Relaxed structures: Cu2VS4

In Cu2VS4, a fraction x of the S atoms was replaced by Te. Every composition used one cell of 7 atoms with 4 of these sites, and the atoms and the lattice relaxed.

Cu2VS4 (P-42m), relaxed in SCAN+rVV10 (VASP):
{"group": "P-42m", "cell": {"a": 5.347, "c": 4.942}, "sites": [["Cu", "2e", 0, 0.5, 0], ["S", "4n", 0.236, 0.236, 0.2485], ["V", "1a", 0, 0, 0]]}

Cu2VS4 (P-42m), relaxed in rev-vdW-DF2 (CP2K):
{"group": "P-42m", "cell": {"a": 5.395, "c": 4.977}, "sites": [["Cu", "2e", 0, 0.5, 0], ["S", "4n", 0.2335, 0.2335, 0.2544], ["V", "1a", 0, 0, 0]]}

Cu2VTeS3 (Cm), relaxed in rVV10 (our DFT code):
{"group": "Cm", "cell": {"a": 7.61, "b": 7.963, "c": 5.258, "beta": 94.12}, "sites": [["Cu", "4b", 0.2571, 0.2401, 0.9922], ["S", "2a", 0.2469, 0, 0.235], ["S", "4b", 0.4926, 0.2727, 0.7501], ["Te", "2a", 0.2501, 0.5, 0.2913], ["V", "2a", 0.0034, 0, 0.9891]]}

Cu2VTeS3 (Cm), relaxed in SCAN+rVV10 (VASP):
{"group": "Cm", "cell": {"a": 7.533, "b": 7.814, "c": 5.156, "beta": 95.26}, "sites": [["Cu", "4b", 0.2562, 0.2405, 0.9923], ["S", "2a", 0.2498, 0, 0.2334], ["S", "4b", 0.4901, 0.2678, 0.7533], ["Te", "2a", 0.2548, 0.5, 0.2877], ["V", "2a", 0.0028, 0, 0.9878]]}

Cu2VTeS3 (Cm), relaxed in HSE06+D3(BJ) (our DFT code):
{"group": "Cm", "cell": {"a": 7.472, "b": 7.809, "c": 4.899, "beta": 95.99}, "sites": [["Cu", "4b", 0.2609, 0.2368, 0.995], ["S", "2a", 0.2427, 0, 0.2542], ["S", "4b", 0.4917, 0.2691, 0.7393], ["Te", "2a", 0.2507, 0.5, 0.2944], ["V", "2a", 0.0014, 0, 0.9828]]}

Cu2VTe2S2 (Cmm2), relaxed in rVV10 (our DFT code):
{"group": "Cmm2", "cell": {"a": 7.356, "b": 8.307, "c": 5.616}, "sites": [["Cu", "4c", 0.25, 0.25, 0.0098], ["S", "4e", 0, 0.2156, 0.2507], ["Te", "4d", 0.2397, 0.5, 0.7239], ["V", "2a", 0, 0, 0.0311]]}

Cu2VTe2S2 (Cmm2), relaxed in SCAN+rVV10 (VASP):
{"group": "Cmm2", "cell": {"a": 7.21, "b": 8.103, "c": 5.621}, "sites": [["Cu", "4c", 0.25, 0.25, 0.0092], ["S", "4e", 0, 0.2196, 0.2454], ["Te", "4d", 0.2397, 0.5, 0.7295], ["V", "2a", 0, 0, 0.0317]]}

Cu2VTe2S2 (Cmm2), relaxed in HSE06+D3(BJ) (our DFT code):
{"group": "Cmm2", "cell": {"a": 6.82, "b": 8.306, "c": 5.434}, "sites": [["Cu", "4c", 0.25, 0.25, 0.998], ["S", "4e", 0, 0.2082, 0.2657], ["Te", "4d", 0.237, 0.5, 0.7154], ["V", "2a", 0, 0, 0.042]]}

Cu2VTe2S2 (Cmm2), relaxed in rev-vdW-DF2 (CP2K):
{"group": "Cmm2", "cell": {"a": 7.323, "b": 8.281, "c": 5.643}, "sites": [["Cu", "4c", 0.25, 0.25, 0.0134], ["S", "4e", 0, 0.2132, 0.25], ["Te", "4d", 0.2408, 0.5, 0.7225], ["V", "2a", 0, 0, 0.0281]]}

Cu2VTe3S (Cm), relaxed in rVV10 (our DFT code):
{"group": "Cm", "cell": {"a": 8.229, "b": 7.877, "c": 5.765, "beta": 95.23}, "sites": [["Cu", "4b", 0.2423, 0.2619, 0.9927], ["S", "2a", 0.2659, 0.5, 0.7712], ["Te", "2a", 0.2284, 0, 0.7165], ["Te", "4b", 0.0121, 0.2538, 0.2692], ["V", "2a", 0.4969, 0.5, 0.9885]]}

Cu2VTe3S (Cm), relaxed in SCAN+rVV10 (VASP):
{"group": "Cm", "cell": {"a": 8.029, "b": 7.786, "c": 5.706, "beta": 97.09}, "sites": [["Cu", "4b", 0.2404, 0.263, 0.9914], ["S", "2a", 0.2576, 0.5, 0.7724], ["Te", "2a", 0.2297, 0, 0.7248], ["Te", "4b", 0.0172, 0.2518, 0.2662], ["V", "2a", 0.4976, 0.5, 0.9877]]}

Cu2VTe3S (Cm), relaxed in HSE06+D3(BJ) (our DFT code):
{"group": "Cm", "cell": {"a": 8.06, "b": 7.702, "c": 5.331, "beta": 96.11}, "sites": [["Cu", "4b", 0.2383, 0.2677, 0.9924], ["S", "2a", 0.2715, 0.5, 0.7485], ["Te", "2a", 0.2343, 0, 0.7152], ["Te", "4b", 0.0094, 0.2564, 0.2804], ["V", "2a", 0.4987, 0.5, 0.9909]]}

Cu2VTe4 (P-42m), relaxed in rVV10 (our DFT code):
{"group": "P-42m", "cell": {"a": 5.788, "c": 5.944}, "sites": [["Cu", "2e", 0, 0.5, 0], ["Te", "4n", 0.2423, 0.2423, 0.2695], ["V", "1a", 0, 0, 0]]}

Cu2VTe4 (P-42m), relaxed in SCAN+rVV10 (VASP):
{"group": "P-42m", "cell": {"a": 5.665, "c": 5.879}, "sites": [["Cu", "2e", 0, 0.5, 0], ["Te", "4n", 0.2439, 0.2439, 0.2647], ["V", "1a", 0, 0, 0]]}

Cu2VTe4 (P-42m), relaxed in HSE06+D3(BJ) (our DFT code):
{"group": "P-42m", "cell": {"a": 5.545, "c": 5.756}, "sites": [["Cu", "2e", 0, 0.5, 0], ["Te", "4n", 0.2383, 0.2383, 0.2819], ["V", "1a", 0, 0, 0]]}

Cu2VTe4 (P-42m), relaxed in rev-vdW-DF2 (CP2K):
{"group": "P-42m", "cell": {"a": 5.788, "c": 6.004}, "sites": [["Cu", "2e", 0, 0.5, 0], ["Te", "4n", 0.2405, 0.2405, 0.268], ["V", "1a", 0, 0, 0]]}
